Relaxed structures: NaSb2

One point defect at a time was put into NaSb2: Na vacancy; Sb vacancy; Na-on-Sb antisite. The perfect cell has 48 atoms. Its lattice was held, and the atoms relaxed.

A neutral Na vacancy in NaSb2 (Fd-3m), 48-atom cell, relaxed in r2SCAN (doubtful: the cell's symmetry or starting geometry may have kept it from a lower structure):
{"group": "F-43m", "cell": {"a": 17.954}, "sites": [["Na", "4b", 0, 0, 0.5], ["Na", "16e", 0.0985, 0.0985, 0.9015], ["Na", "16e", 0.1243, 0.1243, 0.3757], ["Na", "24g", 0.0136, 0.25, 0.75], ["Sb", "16e", 0.1866, 0.1866, 0.1866], ["Sb", "16e", 0.188, 0.188, 0.688], ["Sb", "48h", 0.0624, 0.0624, 0.6869], ["Sb", "48h", 0.0654, 0.0654, 0.1927]]}

A neutral Na vacancy in NaSb2 (Fd-3m), 48-atom cell, relaxed in PBEsol (doubtful: the cell's symmetry or starting geometry may have kept it from a lower structure):
{"group": "F-43m", "cell": {"a": 17.809}, "sites": [["Na", "4b", 0, 0, 0.5], ["Na", "16e", 0.1086, 0.1086, 0.8914], ["Na", "16e", 0.1253, 0.1253, 0.3747], ["Na", "24g", 0.0065, 0.25, 0.75], ["Sb", "16e", 0.1871, 0.1871, 0.1871], ["Sb", "16e", 0.1879, 0.1879, 0.6879], ["Sb", "48h", 0.0625, 0.0625, 0.6874], ["Sb", "48h", 0.0639, 0.0639, 0.1897]]}

A neutral Sb vacancy in NaSb2 (Fd-3m), 48-atom cell, relaxed in r2SCAN (doubtful: the cell's symmetry or starting geometry may have kept it from a lower structure):
{"group": "R-3m", "cell": {"a": 12.695, "c": 31.097}, "sites": [["Na", "6c", 0, 0, 0.1852], ["Na", "6c", 0, 0, 0.312], ["Na", "18h", 0.0006, 0.5003, 0.1886], ["Na", "18h", 0.0018, 0.5009, 0.6872], ["Sb", "3b", 0, 0, 0.5], ["Sb", "9d", 0, 0.5, 0.5], ["Sb", "9e", 0, 0.5, 0], ["Sb", "18h", 0.082, 0.1639, 0.9175], ["Sb", "18h", 0.0833, 0.1666, 0.4166], ["Sb", "36i", 0.0005, 0.2492, 0.25]]}

A neutral Sb vacancy in NaSb2 (Fd-3m), 48-atom cell, relaxed in PBEsol (doubtful: the cell's symmetry or starting geometry may have kept it from a lower structure):
{"group": "R-3m", "cell": {"a": 12.593, "c": 30.845}, "sites": [["Na", "6c", 0, 0, 0.1858], ["Na", "6c", 0, 0, 0.3123], ["Na", "18h", 0.0002, 0.5001, 0.1885], ["Na", "18h", 0.0031, 0.5016, 0.6874], ["Sb", "3b", 0, 0, 0.5], ["Sb", "9d", 0, 0.5, 0.5], ["Sb", "9e", 0, 0.5, 0], ["Sb", "18h", 0.0824, 0.1649, 0.9179], ["Sb", "18h", 0.0834, 0.1668, 0.4168], ["Sb", "36i", 0, 0.2495, 0.7499]]}

A neutral Na-on-Sb antisite in NaSb2 (Fd-3m), 48-atom cell, relaxed in r2SCAN (doubtful: the cell's symmetry or starting geometry may have kept it from a lower structure):
{"group": "R-3m", "cell": {"a": 12.695, "c": 31.097}, "sites": [["Na", "3a", 0, 0, 0], ["Na", "6c", 0, 0, 0.1832], ["Na", "6c", 0, 0, 0.3085], ["Na", "18h", 0.0006, 0.5003, 0.8113], ["Na", "18h", 0.0109, 0.5055, 0.3122], ["Sb", "3b", 0, 0, 0.5], ["Sb", "9d", 0, 0.5, 0.5], ["Sb", "9e", 0, 0.5, 0], ["Sb", "18h", 0.0835, 0.1669, 0.4169], ["Sb", "18h", 0.0845, 0.169, 0.9174], ["Sb", "36i", 0, 0.2494, 0.7503]]}

A neutral Na-on-Sb antisite in NaSb2 (Fd-3m), 48-atom cell, relaxed in PBEsol (doubtful: the cell's symmetry or starting geometry may have kept it from a lower structure):
{"group": "R-3m", "cell": {"a": 12.593, "c": 30.845}, "sites": [["Na", "3a", 0, 0, 0], ["Na", "6c", 0, 0, 0.1847], ["Na", "6c", 0, 0, 0.31], ["Na", "18h", 0.0002, 0.5001, 0.8116], ["Na", "18h", 0.0086, 0.5043, 0.3122], ["Sb", "3b", 0, 0, 0.5], ["Sb", "9d", 0, 0.5, 0.5], ["Sb", "9e", 0, 0.5, 0], ["Sb", "18h", 0.0834, 0.1669, 0.4169], ["Sb", "18h", 0.0843, 0.1686, 0.9171], ["Sb", "36i", 0.0001, 0.2495, 0.2497]]}
